Relaxed structures: Zr3Co2Zn

One point defect at a time was put into Zr3Co2Zn: Zn vacancy; Co-on-Zr antisite (next to 8 Co and 6 Zr); N interstitial. The perfect cell has 24 atoms. Its lattice was held, and the atoms relaxed.

Zr3Co2Zn (P4/mmm), relaxed in r2SCAN:
{"group": "P4/mmm", "cell": {"a": 3.226, "c": 9.588}, "sites": [["Co", "2h", 0.5, 0.5, 0.1598], ["Zn", "1d", 0.5, 0.5, 0.5], ["Zr", "1a", 0, 0, 0], ["Zr", "2g", 0, 0, 0.3195]]}

Zr3Co2Zn (P4/mmm), relaxed in PBEsol:
{"group": "P4/mmm", "cell": {"a": 3.2, "c": 9.496}, "sites": [["Co", "2h", 0.5, 0.5, 0.16], ["Zn", "1d", 0.5, 0.5, 0.5], ["Zr", "1a", 0, 0, 0], ["Zr", "2g", 0, 0, 0.3191]]}

Zr3Co2Zn (P4/mmm), relaxed in r2SCAN+rVV10:
{"group": "P4/mmm", "cell": {"a": 3.217, "c": 9.552}, "sites": [["Co", "2h", 0.5, 0.5, 0.1598], ["Zn", "1d", 0.5, 0.5, 0.5], ["Zr", "1a", 0, 0, 0], ["Zr", "2g", 0, 0, 0.3198]]}

A neutral Zn vacancy in Zr3Co2Zn (P4/mmm), 24-atom cell, spin-polarized, relaxed in r2SCAN:
{"group": "I4/mmm", "cell": {"a": 6.452, "c": 19.176}, "sites": [["Co", "4e", 0, 0, 0.1642], ["Co", "4e", 0, 0, 0.3299], ["Co", "8g", 0, 0.5, 0.1669], ["Zn", "2a", 0, 0, 0], ["Zn", "4c", 0, 0.5, 0], ["Zr", "8f", 0.25, 0.25, 0.25], ["Zr", "16m", 0.2435, 0.2435, 0.4146]]}

A neutral Zn vacancy in Zr3Co2Zn (P4/mmm), 24-atom cell, spin-polarized, relaxed in PBEsol:
{"group": "I4/mmm", "cell": {"a": 6.401, "c": 18.992}, "sites": [["Co", "4e", 0, 0, 0.1661], ["Co", "4e", 0, 0, 0.3264], ["Co", "8g", 0, 0.5, 0.1682], ["Zn", "2a", 0, 0, 0], ["Zn", "4c", 0, 0.5, 0], ["Zr", "8f", 0.25, 0.25, 0.25], ["Zr", "16m", 0.2442, 0.2442, 0.4121]]}

A neutral Zn vacancy in Zr3Co2Zn (P4/mmm), 24-atom cell, spin-polarized, relaxed in r2SCAN+rVV10:
{"group": "I4/mmm", "cell": {"a": 6.433, "c": 19.105}, "sites": [["Co", "4e", 0, 0, 0.1642], ["Co", "4e", 0, 0, 0.3298], ["Co", "8g", 0, 0.5, 0.167], ["Zn", "2a", 0, 0, 0], ["Zn", "4c", 0, 0.5, 0], ["Zr", "8f", 0.25, 0.25, 0.25], ["Zr", "16m", 0.2433, 0.2433, 0.4147]]}

A neutral Co-on-Zr antisite (next to 8 Co and 6 Zr) in Zr3Co2Zn (P4/mmm), 24-atom cell, spin-polarized, relaxed in r2SCAN:
{"group": "I4/mmm", "cell": {"a": 6.452, "c": 19.176}, "sites": [["Co", "2a", 0, 0, 0], ["Co", "16m", 0.2498, 0.2498, 0.4194], ["Zn", "8f", 0.25, 0.25, 0.25], ["Zr", "2b", 0, 0, 0.5], ["Zr", "4c", 0, 0.5, 0], ["Zr", "4e", 0, 0, 0.1553], ["Zr", "4e", 0, 0, 0.3379], ["Zr", "8g", 0, 0.5, 0.1617]]}

A neutral Co-on-Zr antisite (next to 8 Co and 6 Zr) in Zr3Co2Zn (P4/mmm), 24-atom cell, spin-polarized, relaxed in PBEsol:
{"group": "I4/mmm", "cell": {"a": 6.401, "c": 18.992}, "sites": [["Co", "2a", 0, 0, 0], ["Co", "16m", 0.2381, 0.2381, 0.4203], ["Zn", "8f", 0.25, 0.25, 0.25], ["Zr", "2b", 0, 0, 0.5], ["Zr", "4c", 0, 0.5, 0], ["Zr", "4e", 0, 0, 0.1394], ["Zr", "4e", 0, 0, 0.3368], ["Zr", "8g", 0, 0.5, 0.159]]}

A neutral Co-on-Zr antisite (next to 8 Co and 6 Zr) in Zr3Co2Zn (P4/mmm), 24-atom cell, spin-polarized, relaxed in r2SCAN+rVV10:
{"group": "I4/mmm", "cell": {"a": 6.433, "c": 19.105}, "sites": [["Co", "2a", 0, 0, 0], ["Co", "16m", 0.2498, 0.2498, 0.0804], ["Zn", "8f", 0.25, 0.25, 0.25], ["Zr", "2b", 0, 0, 0.5], ["Zr", "4c", 0, 0.5, 0], ["Zr", "4e", 0, 0, 0.1554], ["Zr", "4e", 0, 0, 0.3378], ["Zr", "8g", 0, 0.5, 0.1617]]}

A neutral N interstitial in Zr3Co2Zn (P4/mmm), 24-atom cell, relaxed in r2SCAN:
{"group": "Imm2", "cell": {"a": 6.452, "b": 6.452, "c": 19.176}, "sites": [["Co", "4c", 0.2031, 0.5, 0.5735], ["Co", "4c", 0.2364, 0.5, 0.4025], ["Co", "4c", 0.2434, 0.5, 0.9114], ["Co", "4c", 0.2434, 0.5, 0.0684], ["N", "2a", 0, 0, 0.0717], ["Zn", "4c", 0.2419, 0.5, 0.7395], ["Zn", "4c", 0.2483, 0.5, 0.2425], ["Zr", "4d", 0, 0.2434, 0.6512], ["Zr", "4d", 0, 0.2449, 0.9919], ["Zr", "4d", 0, 0.2476, 0.328], ["Zr", "4d", 0, 0.2477, 0.1502], ["Zr", "4d", 0, 0.2479, 0.4882], ["Zr", "4d", 0, 0.2484, 0.8319]]}

A neutral N interstitial in Zr3Co2Zn (P4/mmm), 24-atom cell, relaxed in PBEsol:
{"group": "Imm2", "cell": {"a": 6.401, "b": 6.401, "c": 18.992}, "sites": [["Co", "4c", 0.2031, 0.5, 0.575], ["Co", "4c", 0.2392, 0.5, 0.4012], ["Co", "4c", 0.2475, 0, 0.5681], ["Co", "4c", 0.2494, 0.5, 0.9114], ["N", "2a", 0, 0, 0.0714], ["Zn", "4c", 0.2431, 0.5, 0.7389], ["Zn", "4c", 0.2495, 0.5, 0.2432], ["Zr", "4d", 0, 0.2422, 0.6516], ["Zr", "4d", 0, 0.2452, 0.9919], ["Zr", "4d", 0, 0.2471, 0.3277], ["Zr", "4d", 0, 0.2494, 0.488], ["Zr", "4d", 0, 0.2495, 0.1501], ["Zr", "4d", 0, 0.2504, 0.8324]]}

A neutral N interstitial in Zr3Co2Zn (P4/mmm), 24-atom cell, relaxed in r2SCAN+rVV10:
{"group": "Imm2", "cell": {"a": 6.433, "b": 6.433, "c": 19.105}, "sites": [["Co", "4c", 0.2031, 0.5, 0.5728], ["Co", "4c", 0.2369, 0.5, 0.4039], ["Co", "4c", 0.2433, 0.5, 0.9108], ["Co", "4c", 0.2446, 0.5, 0.0688], ["N", "2a", 0, 0, 0.0717], ["Zn", "4c", 0.2418, 0.5, 0.7397], ["Zn", "4c", 0.2483, 0.5, 0.2422], ["Zr", "4d", 0, 0.2434, 0.6512], ["Zr", "4d", 0, 0.2452, 0.9918], ["Zr", "4d", 0, 0.2474, 0.488], ["Zr", "4d", 0, 0.2476, 0.3278], ["Zr", "4d", 0, 0.2476, 0.1503], ["Zr", "4d", 0, 0.2483, 0.8318]]}
